Computed properties of CrFe4Co (F-43m)

CrFe4Co was derived from NbFe4Pd (F-43m) by replacing Nb by Zr, then replacing Zr by Cr, then replacing Pd by Co.

Method
r2SCAN: meta-GGA DFT, gave the structure
HSEsol: hybrid DFT, relaxed for itself
PET-OMat-S: machine-learned potential, relaxed for itself

Computing times, on virtual CPUs of a shared AMD EPYC server
Method | k-points | One run
r2SCAN | 10×10×10 | 96 s on 1 CPU
r2SCAN+rVV10 | 10×10×10 | 82 s on 1 CPU
HSEsol | 8×8×8 | 63 s on 12 CPUs
PET-OMat-S | n/a | under 1 s on 1 CPU
PBEsol+DMFT (w2dynamics) | 16×16×16 | not given
One run is the wall time to compute the 6-atom cell from scratch, at fixed geometry with those k-points, plus any analysis of its bands, orbitals and charges, which differs between methods. DMFT's k-points and times are for primitive cells, which can have fewer atoms, and one run covers its bands and all the iterations of its loop.

r2SCAN tends to overstate a metal's moments. HSEsol tends to make a metal's bands too wide and its moments too large, so a GGA is often nearer to measurement. HSEsol is HSE06's screened hybrid on PBEsol in place of PBE. The density of states is a broadened average over interpolated bands, and can be 20% or more from the value at the Fermi level itself. The spins were started parallel, and another order may lie lower.

Properties
Property | Method and value
Formation energy (eV/atom) | r2SCAN gives 0.341, PET-OMat-S gives 0.151
Spin moment per atom (μB) | r2SCAN gives 2.55, HSEsol gives 2.76
Volume per atom (Å³) | r2SCAN gives 12.49, HSEsol gives 12.75, PET-OMat-S gives 11.66
Bulk modulus (GPa) | PET-OMat-S gives 129
Density of states at E_F (states/eV per atom) | r2SCAN gives 0.93, HSEsol gives 0.68
Highest phonon at Γ (cm⁻¹) | r2SCAN gives 460, PET-OMat-S gives 415

It has no band gap in r2SCAN, and the states at the Fermi level are mainly Cr d and Fe d. It has none in HSEsol either. Dynamical mean-field theory (PBEsol+DMFT in w2dynamics; U = 7.3 eV and J = 0.88 eV on Co d; U = 4.5 eV and J = 0.7 eV on Cr d; U = 6.6 eV and J = 0.82 eV on Fe d) describes the paramagnet at 600 K. Such results depend on U and J. The paramagnet is a metal whose carriers scatter off the localised d electrons of Cr, so no mass enhancement is given. It has unscreened d moments of up to 3.4 μB.

Stability
At 0 K, r2SCAN finds no imaginary vibration at the zone centre. In r2SCAN it is unstable against its elements.

Structure
The crystal is cubic, F-43m (No. 216), with a = 6.692 Å. Its sites are Fe 16e (0.125, 0.125, 0.625); Cr 4a (0, 0, 0); Co 4c (1/4, 1/4, 1/4).